Computed properties of Ag4In5 (C2/m)

The starting structure is a calculated one from the Alexandria database (agm005536690).

How was it computed?
The geometry is from PBEsol (our DFT code, 420 eV cutoff) under symmetry constraints. Single-point runs followed with the hybrid HSE06 (our DFT code). Values from the machine-learned potential PET-OMat-S follow a separate relaxation.

Computing times, on virtual CPUs of a shared AMD EPYC server
Method | k-points | One run
PBEsol (our DFT code) | 11×11×3 | 86 s on 1 CPU
v2-sregTM (VASP) | 11×11×3 | not given
r2SCAN (VASP) | 11×11×3 | not given
HISS (our DFT code) | 10×10×3 | 52 s on 12 CPUs
HSE06 (our DFT code) | 10×10×3 | 52 s on 12 CPUs
PET-OMat-S | n/a | under 1 s on 1 CPU
One run is the wall time to compute the 9-atom cell from scratch, at fixed geometry with those k-points, plus any analysis of its bands, orbitals and charges, which differs between methods.

PBEsol: This metal's shear constants change too much with the k-mesh or smearing to give. HSE06 tends to make a metal's bands too wide and its moments too large, so a GGA is often nearer to measurement. The density of states is a broadened average over interpolated bands, and can be 20% or more from the value at the Fermi level itself.

Where are the atoms?
data_Ag4In5
_symmetry_space_group_name_H-M 'C2/m'
_symmetry_Int_Tables_number 12
_cell_length_a 10.606
_cell_length_b 3.278
_cell_length_c 11.704
_cell_angle_alpha 90
_cell_angle_beta 108.68
_cell_angle_gamma 90
loop_
_atom_site_label
_atom_site_fract_x
_atom_site_fract_y
_atom_site_fract_z
Ag1 0.3863 0 0.3955
Ag2 0.4638 0 0.1853
In1 0 0 0
In2 0.121 0 0.3955
In3 0.7403 0 0.1817

What does the calculation predict?
Property | Method and value
Formation energy (eV/atom) | PBEsol gives 0.008, PET-OMat-S gives 0.001
Volume per atom (Å³) | PBEsol gives 21.41, PET-OMat-S gives 23.18
Bulk modulus (GPa) | PBEsol gives 64, PET-OMat-S gives 47
Density of states at E_F (states/eV per atom) | PBEsol gives 0.34, HSE06 gives 0.27
Highest phonon at Γ (cm⁻¹) | PBEsol gives 171, PET-OMat-S gives 151

It has no band gap in PBEsol. It has none in HISS or HSE06 either.

What is known of its stability?
At 0 K, PBEsol finds no imaginary vibration at the zone centre, though PET-OMat-S finds a vibration that is very soft or unstable.